Relaxed structures: W3MoSe2Te6

One point defect at a time was put into W3MoSe2Te6: Te-on-Se antisite; Te vacancy (site 1 of 3); Se-on-Te antisite (site 1 of 3). The perfect cell has 36 atoms. Its lattice was held, and the atoms relaxed.

W3MoSe2Te6 (P-6m2), relaxed in r2SCAN+rVV10:
{"group": "P-6m2", "cell": {"a": 3.474, "c": 27.927}, "sites": [["Mo", "1b", 0, 0, 0.5], ["Se", "2i", "2/3", "1/3", 0.0576], ["Te", "2g", 0, 0, 0.1779], ["Te", "2g", 0, 0, 0.3087], ["Te", "2i", "2/3", "1/3", 0.4348], ["W", "1a", 0, 0, 0], ["W", "2i", "2/3", "1/3", 0.2433]]}

W3MoSe2Te6 (P-6m2), relaxed in rVV10:
{"group": "P-6m2", "cell": {"a": 3.531, "c": 28.002}, "sites": [["Mo", "1b", 0, 0, 0.5], ["Se", "2i", "2/3", "1/3", 0.0585], ["Te", "2g", 0, 0, 0.1768], ["Te", "2g", 0, 0, 0.3094], ["Te", "2i", "2/3", "1/3", 0.4339], ["W", "1a", 0, 0, 0], ["W", "2i", "2/3", "1/3", 0.2431]]}

A neutral Te-on-Se antisite in W3MoSe2Te6 (P-6m2), 36-atom cell, relaxed in r2SCAN+rVV10:
{"group": "P31m", "cell": {"a": 6.017, "c": 27.927}, "sites": [["Mo", "3c", 0, 0.6666, 0.5006], ["Se", "1a", 0, 0, 0.9419], ["Se", "2b", "1/3", "2/3", 0.0554], ["Se", "2b", "1/3", "2/3", 0.939], ["Te", "1a", 0, 0, 0.0619], ["Te", "1a", 0, 0, 0.4355], ["Te", "1a", 0, 0, 0.5657], ["Te", "2b", "1/3", "2/3", 0.4355], ["Te", "2b", "1/3", "2/3", 0.5657], ["Te", "3c", 0, 0.6654, 0.1801], ["Te", "3c", 0, 0.6666, 0.6904], ["Te", "3c", 0, 0.6669, 0.821], ["Te", "3c", 0, 0.6672, 0.3107], ["W", "1a", 0, 0, 0.2451], ["W", "1a", 0, 0, 0.7556], ["W", "2b", "1/3", "2/3", 0.2455], ["W", "2b", "1/3", "2/3", 0.7557], ["W", "3c", 0, 0.6573, 0.9974]]}

A neutral Te-on-Se antisite in W3MoSe2Te6 (P-6m2), 36-atom cell, relaxed in rVV10:
{"group": "P31m", "cell": {"a": 6.116, "c": 28.002}, "sites": [["Mo", "3c", 0, 0.6666, 0.5006], ["Se", "1a", 0, 0, 0.9412], ["Se", "2b", "1/3", "2/3", 0.0563], ["Se", "2b", "1/3", "2/3", 0.9382], ["Te", "1a", 0, 0, 0.0627], ["Te", "1a", 0, 0, 0.4346], ["Te", "1a", 0, 0, 0.5666], ["Te", "2b", "1/3", "2/3", 0.4346], ["Te", "2b", "1/3", "2/3", 0.5666], ["Te", "3c", 0, 0.6652, 0.1789], ["Te", "3c", 0, 0.6666, 0.6896], ["Te", "3c", 0, 0.667, 0.8221], ["Te", "3c", 0, 0.6672, 0.3114], ["W", "1a", 0, 0, 0.2449], ["W", "1a", 0, 0, 0.7558], ["W", "2b", "1/3", "2/3", 0.2453], ["W", "2b", "1/3", "2/3", 0.7559], ["W", "3c", 0, 0.6568, 0.9974]]}

A neutral Te vacancy (site 1 of 3) in W3MoSe2Te6 (P-6m2), 36-atom cell, relaxed in r2SCAN+rVV10:
{"group": "P31m", "cell": {"a": 6.017, "c": 27.927}, "sites": [["Mo", "1a", 0, 0, 0.4998], ["Mo", "2b", "1/3", "2/3", 0.5001], ["Se", "3c", 0, 0.3327, 0.0585], ["Se", "3c", 0, 0.3335, 0.9433], ["Te", "1a", 0, 0, 0.3143], ["Te", "1a", 0, 0, 0.6918], ["Te", "1a", 0, 0, 0.8225], ["Te", "2b", "1/3", "2/3", 0.1781], ["Te", "2b", "1/3", "2/3", 0.3025], ["Te", "2b", "1/3", "2/3", 0.6918], ["Te", "2b", "1/3", "2/3", 0.8225], ["Te", "3c", 0, 0.3329, 0.5653], ["Te", "3c", 0, 0.3344, 0.4349], ["W", "1a", 0, 0, 0.0008], ["W", "2b", "1/3", "2/3", 0.001], ["W", "3c", 0, 0.2911, 0.2415], ["W", "3c", 0, 0.3334, 0.7572]]}

A neutral Te vacancy (site 1 of 3) in W3MoSe2Te6 (P-6m2), 36-atom cell, relaxed in rVV10:
{"group": "P31m", "cell": {"a": 6.116, "c": 28.002}, "sites": [["Mo", "1a", 0, 0, 0.4997], ["Mo", "2b", "1/3", "2/3", 0.5001], ["Se", "3c", 0, 0.3327, 0.0596], ["Se", "3c", 0, 0.3335, 0.9427], ["Te", "1a", 0, 0, 0.3155], ["Te", "1a", 0, 0, 0.6912], ["Te", "1a", 0, 0, 0.8238], ["Te", "2b", "1/3", "2/3", 0.1766], ["Te", "2b", "1/3", "2/3", 0.3023], ["Te", "2b", "1/3", "2/3", 0.6911], ["Te", "2b", "1/3", "2/3", 0.8238], ["Te", "3c", 0, 0.3329, 0.5661], ["Te", "3c", 0, 0.3346, 0.4339], ["W", "1a", 0, 0, 0.0011], ["W", "2b", "1/3", "2/3", 0.0012], ["W", "3c", 0, 0.2879, 0.2407], ["W", "3c", 0, 0.3334, 0.7575]]}

A neutral Se-on-Te antisite (site 1 of 3) in W3MoSe2Te6 (P-6m2), 36-atom cell, relaxed in r2SCAN+rVV10:
{"group": "P31m", "cell": {"a": 6.017, "c": 27.927}, "sites": [["Mo", "1a", 0, 0, 0.4994], ["Mo", "2b", "1/3", "2/3", 0.4995], ["Se", "1a", 0, 0, 0.1836], ["Se", "3c", 0, 0.3326, 0.0586], ["Se", "3c", 0, 0.3336, 0.9434], ["Te", "1a", 0, 0, 0.3095], ["Te", "1a", 0, 0, 0.6914], ["Te", "1a", 0, 0, 0.8222], ["Te", "2b", "1/3", "2/3", 0.1771], ["Te", "2b", "1/3", "2/3", 0.3061], ["Te", "2b", "1/3", "2/3", 0.6914], ["Te", "2b", "1/3", "2/3", 0.8222], ["Te", "3c", 0, 0.3332, 0.5646], ["Te", "3c", 0, 0.3336, 0.4342], ["W", "1a", 0, 0, 0.0008], ["W", "2b", "1/3", "2/3", 0.001], ["W", "3c", 0, 0.323, 0.2417], ["W", "3c", 0, 0.3333, 0.7568]]}

A neutral Se-on-Te antisite (site 1 of 3) in W3MoSe2Te6 (P-6m2), 36-atom cell, relaxed in rVV10:
{"group": "P31m", "cell": {"a": 6.116, "c": 28.002}, "sites": [["Mo", "1a", 0, 0, 0.4994], ["Mo", "2b", "1/3", "2/3", 0.4994], ["Se", "1a", 0, 0, 0.1822], ["Se", "3c", 0, 0.3325, 0.0595], ["Se", "3c", 0, 0.3336, 0.9426], ["Te", "1a", 0, 0, 0.3101], ["Te", "1a", 0, 0, 0.6908], ["Te", "1a", 0, 0, 0.8235], ["Te", "2b", "1/3", "2/3", 0.1757], ["Te", "2b", "1/3", "2/3", 0.3066], ["Te", "2b", "1/3", "2/3", 0.6908], ["Te", "2b", "1/3", "2/3", 0.8235], ["Te", "3c", 0, 0.3332, 0.5655], ["Te", "3c", 0, 0.3337, 0.4333], ["W", "1a", 0, 0, 0.0009], ["W", "2b", "1/3", "2/3", 0.0011], ["W", "3c", 0, 0.3227, 0.2413], ["W", "3c", 0, 0.3333, 0.7572]]}
